Relaxed structures: CaZrSb2

Films of CaZrSb2 with (11-20) faces were cut to different thicknesses. Each has the bulk's composition, and bare surfaces. Indices refer to the conventional cell of the ordered crystal (R-3m). On the cubic axes of the simpler crystal in which Ca and Zr aren't told apart, (11-20) is of the type {110}. The in-plane lattice was held at the bulk's, and all atoms relaxed.

The (11-20) surface of CaZrSb2 (R-3m), 4.2 Å film, relaxed in PBE (Quantum ESPRESSO):
8
Lattice="7.7642 -0.0004 0 -2.2812 6.9239 0 0 0 15.1044" pbc="T T F"
Sb 1.601 1.486 6.237
Sb 3.882 5.437 6.237
Ca -1.141 3.462 6.613
Zr 3.882 0 7.213
Zr 2.742 3.462 7.891
Ca 0 0 8.491
Sb 5.023 1.975 8.867
Sb 0.46 4.948 8.867

The (11-20) surface of CaZrSb2 (R-3m), 6.3 Å film, relaxed in PBE (Quantum ESPRESSO):
12
Lattice="7.7642 -0.0004 0 -2.2812 6.9239 0 0 0 17.2088" pbc="T T F"
Sb 1.751 1.807 6.274
Ca -1.141 3.462 6.296
Sb 3.732 5.116 6.274
Zr 3.882 0 7.036
Ca 0 0 8.604
Sb 5.294 1.937 8.604
Zr 2.742 3.462 8.604
Sb 0.189 4.986 8.604
Zr 3.882 0 10.173
Sb 1.751 1.807 10.935
Ca -1.141 3.462 10.912
Sb 3.732 5.116 10.935

The (11-20) surface of CaZrSb2 (R-3m), 8.4 Å film, relaxed in PBE (Quantum ESPRESSO):
16
Lattice="7.7642 -0.0004 0 -2.2812 6.9239 0 0 0 19.3131" pbc="T T F"
Sb 1.708 1.68 6.242
Sb 3.775 5.244 6.242
Ca -1.141 3.462 6.595
Zr 3.882 0 6.995
Zr 2.742 3.462 8.321
Ca 0 0 8.358
Sb 5.138 1.753 8.77
Sb 0.345 5.171 8.77
Sb 1.485 1.709 10.543
Sb 3.998 5.215 10.543
Zr 3.882 0 10.992
Ca -1.141 3.462 10.955
Zr 2.742 3.462 12.318
Ca 0 0 12.718
Sb 4.915 1.782 13.071
Sb 0.568 5.142 13.071
